Orthorhombic HfZr3Pt8 from first principles

HfZr3Pt8 was built from TiPd2 (I4/mmm) by replacing Ti by Hf, then replacing 75% of the Hf by Zr in an ordered pattern, then replacing Pd by Pt.

We optimised the atoms and lattice with plane-wave r2SCAN, keeping the symmetry. For comparison we relaxed it with the hybrid HSE06, PBEsol and the machine-learned potential PET-OMAD-S.

Computing times, on virtual CPUs of a shared AMD EPYC server
Method | k-points | One run
r2SCAN | 7×7×7 | 2.9 min on 1 CPU
PBEsol | 7×7×7 | 82 s on 1 CPU
HSE06 | 7×7×7 | 68 s on 16 CPUs
PET-OMAD-S | n/a | under 1 s on 1 CPU
One run is the wall time to compute the 12-atom cell from scratch, at fixed geometry with those k-points, plus any analysis of its bands, orbitals and charges, which differs between methods.

HSE06 tends to make a metal's bands too wide and its moments too large, so a GGA is often nearer to measurement. The density of states is a broadened average over interpolated bands, and can be 20% or more from the value at the Fermi level itself.

The crystal is orthorhombic (Immm). Its primitive cell in extended XYZ format, in Å:
12
Lattice="-3.4681 -3.4681 0 1.7336 -5.2017 4.3403 -1.7336 5.2017 4.3403" pbc="T T T"
Zr 1.731 -5.199 4.34
Zr -1.734 1.734 4.34
Zr -1.731 -1.737 4.34
Hf -1.734 -5.202 4.34
Pt -1.745 -1.723 7.289
Pt -3.468 0 2.943
Pt -3.457 -3.479 2.949
Pt 0 -3.468 2.947
Pt 0 -3.468 5.734
Pt -1.745 -1.723 1.391
Pt -3.468 0 5.738
Pt -3.457 -3.479 5.732

Property | r2SCAN | HSE06 | PBEsol | PET-OMAD-S
Formation energy (eV/atom) | −1.091 | −1.186 | −0.993 | −1.002
Volume per atom (Å³) | 17.40 | 17.29 | 17.03 | 16.99
Bulk modulus (GPa) | n/a | n/a | 209 | 193
Density of states within 0.4 eV of E_F (states/eV per atom) | 0.55 | 0.41 | 0.66 | n/a
Highest phonon at Γ (cm⁻¹) | 192 | n/a | 195 | 202

It has no band gap in r2SCAN, and the states at the Fermi level are mainly Zr d and Pt d. It has none in HSE06 either.

At 0 K, r2SCAN finds it unstable, with imaginary vibration at the zone centre (down to 31i cm⁻¹).